Crystal record: CrIr4Rh2Pd (P-4m2)

This crystal was modelled from CrRh6Pd (P4/mmm) by replacing 66.7% of the Rh by Ir in an ordered pattern.

How was it computed?
The geometry is from PBEsol (VASP, 500 eV cutoff) under symmetry constraints. Single-point runs followed with r2SCAN (VASP). Values from the machine-learned potential PET-OMat-S follow a separate relaxation.

Computing times, on virtual CPUs of a shared Intel Xeon server
Method | k-points | One run
PBEsol (VASP) | 11×11×5 | not given
r2SCAN (VASP) | 11×11×5 | not given
r2SCAN-L (VASP) | 11×11×5 | not given
PET-OMat-S | n/a | under 1 s on 1 CPU
PBEsol+DMFT (w2dynamics) | 12×12×6 | 13 min on 16 CPUs
One run is the wall time to compute the 8-atom cell from scratch, at fixed geometry with those k-points, plus any analysis of its bands, orbitals and charges, which differs between methods. DMFT's k-points and times are for primitive cells, which can have fewer atoms, and one run covers its bands and all the iterations of its loop.

The density of states is a broadened average over interpolated bands, and can be 20% or more from the value at the Fermi level itself. The spins were started parallel, and another order may lie lower.

What does the calculation predict?
Property | PBEsol | PET-OMat-S | r2SCAN
Formation energy (eV/atom) | −0.065 | −0.066 | n/a
Spin moment per atom (μB) | 0.04 | n/a | 0.05
Volume per atom (Å³) | 13.62 | 14.09 | n/a
Bulk modulus (GPa) | n/a | 273 | n/a
Density of states at E_F (states/eV per atom) | 1.00 | n/a | 0.90

It has no band gap in PBEsol, and the states at the Fermi level are mainly Ir d and Rh d. Dynamical mean-field theory (PBEsol+DMFT in w2dynamics; U = 4.5 eV and J = 0.7 eV on Cr d; U = 5.1 eV and J = 0.7 eV on Pd d; U = 4.5 eV and J = 0.67 eV on Rh d) describes the paramagnet at 600 K. Such results depend on U and J. The paramagnet is a Fermi liquid. It has a mass enhancement of 1.2 and no large unscreened d moment.

What is known of its stability?
At 0 K, PET-OMat-S finds no imaginary vibration in a supercell of 32 atoms.

Where are the atoms?
{"space_group": "P-4m2 (No. 115)", "abc_angstrom": [3.789, 3.789, 7.59], "angles": [90, 90, 90], "sites": [["Cr", "1a", 0, 0, 0], ["Ir", "1b", 0.5, 0.5, 0], ["Ir", "1c", 0.5, 0.5, 0.5], ["Ir", "2g", 0.5, 0, 0.2412], ["Rh", "2g", 0, 0.5, 0.2403], ["Pd", "1d", 0, 0, 0.5]]}